Ti4PdPt3SnSi3 (R3m)

Ti4PdPt3SnSi3 was modelled from TiPtGe (F-43m) by replacing 25% of the Pt by Pd in an ordered pattern, then replacing Ge by Sn, then replacing 75% of the Sn by Si in an ordered pattern.

Structure relaxed by r2SCAN in the program VASP. Also run on that structure: the hybrid PBE0 (VASP). Relaxed separately: PBEsol (GPAW).

Computing times, on virtual CPUs of a shared Intel Xeon server
Method | k-points | One run
r2SCAN (VASP) | 5×5×5 | not given
PBEsol (GPAW) | 5×5×5 | 5.7 min on 2 CPUs
rSCAN (VASP) | 5×5×5 | not given
PBE0 (VASP) | 3×3×3 | not given
One run is the wall time to compute the 12-atom cell from scratch, at fixed geometry with those k-points, plus any analysis of its bands, orbitals and charges, which differs between methods.

Spin-orbit coupling is left out of the properties listed below, though the crystal holds Pt.

The crystal is trigonal (R3m). Its primitive cell in POSCAR format:
Ti4PdPt3SnSi3
1.0
4.2022 -0.0047 4.2088
4.2022 -0.0047 -4.2088
-0.0066 5.9474 0
Ti Si Sn Pd Pt
4 3 1 1 3
Direct
0.0001 0.9993 0.9993
0.4993 0.9993 0.5001
0.4993 0.5001 0.9993
0.0013 0.5013 0.5013
0.501 0.5 0.5
0 0.5 0.001
0 0.001 0.5
0.4985 0.9985 0.9985
0.242 0.742 0.742
0.7583 0.742 0.2583
0.7583 0.2583 0.742
0.242 0.2583 0.2583

Property | r2SCAN | PBE0 | PBEsol
Band gap (eV) | 1.01 | 2.04 | 0.83
Formation energy (eV/atom) | −0.926 | n/a | −0.854
Volume per atom (Å³) | 17.53 | n/a | 17.26
Harmonic-mean electron mass (m_e) | 0.649 | n/a | 0.581
Harmonic-mean hole mass (m_e) | 0.72 | n/a | 0.77

In r2SCAN the gap is direct in this ordered cell; the valence edge is mainly Ti d; the conduction edge is mainly Ti d.

At 0 K, the machine-learned potential PET-OMAD-S finds no imaginary vibration at the zone centre. Its r2SCAN energy of mixing from Ti4PdPt3Sn4 and Ti4PdPt3Si4 in the P-43m structure is +22 meV/atom.